Relaxed structures: MnPSe4

In MnPSe4, every Mn atom was replaced by Cr, Fe or Co. Each began in the structure of MnPSe4, and the atoms and the lattice relaxed within its symmetry.

MnPSe4 (C2/m), spin-polarized, relaxed in r2SCAN+rVV10 (VASP):
{"group": "C2/m", "cell": {"a": 12.141, "b": 3.489, "c": 6.123, "beta": 99.43}, "sites": [["Mn", "2a", 0, 0, 0], ["P", "2d", 0, 0.5, 0.5], ["Se", "4i", 0.1164, 0.5, 0.8695], ["Se", "4i", 0.1183, 0, 0.3634]]}

MnPSe4 (C2/m), spin-polarized, relaxed in rev-vdW-DF2 (VASP):
{"group": "C2/m", "cell": {"a": 11.88, "b": 3.488, "c": 6.143, "beta": 100.0}, "sites": [["Mn", "2a", 0, 0, 0], ["P", "2d", 0, 0.5, 0.5], ["Se", "4i", 0.1177, 0.5, 0.8712], ["Se", "4i", 0.1207, 0, 0.3614]]}

CrPSe4 (C2/m), spin-polarized, relaxed in r2SCAN+rVV10 (VASP):
{"group": "C2/m", "cell": {"a": 12.27, "b": 3.426, "c": 6.207, "beta": 99.89}, "sites": [["Cr", "2a", 0, 0, 0], ["P", "2d", 0, 0.5, 0.5], ["Se", "4i", 0.1172, 0, 0.3699], ["Se", "4i", 0.1172, 0.5, 0.8587]]}

CrPSe4 (C2/m), spin-polarized, relaxed in rev-vdW-DF2 (VASP):
{"group": "C2/m", "cell": {"a": 12.045, "b": 3.408, "c": 6.266, "beta": 99.59}, "sites": [["Cr", "2a", 0, 0, 0], ["P", "2d", 0, 0.5, 0.5], ["Se", "4i", 0.1196, 0.5, 0.8626], ["Se", "4i", 0.1205, 0, 0.3602]]}

FePSe4 (C2/m), spin-polarized, relaxed in rev-vdW-DF2 (VASP):
{"group": "C2/m", "cell": {"a": 11.661, "b": 3.411, "c": 6.132, "beta": 99.96}, "sites": [["Fe", "2a", 0, 0, 0], ["P", "2d", 0, 0.5, 0.5], ["Se", "4i", 0.1166, 0.5, 0.8702], ["Se", "4i", 0.121, 0, 0.3555]]}

CoPSe4 (C2/m), relaxed in rev-vdW-DF2 (VASP):
{"group": "C2/m", "cell": {"a": 11.48, "b": 3.49, "c": 6.019, "beta": 100.34}, "sites": [["Co", "2a", 0, 0, 0], ["P", "2d", 0, 0.5, 0.5], ["Se", "4i", 0.1145, 0.5, 0.8784], ["Se", "4i", 0.1228, 0, 0.3614]]}
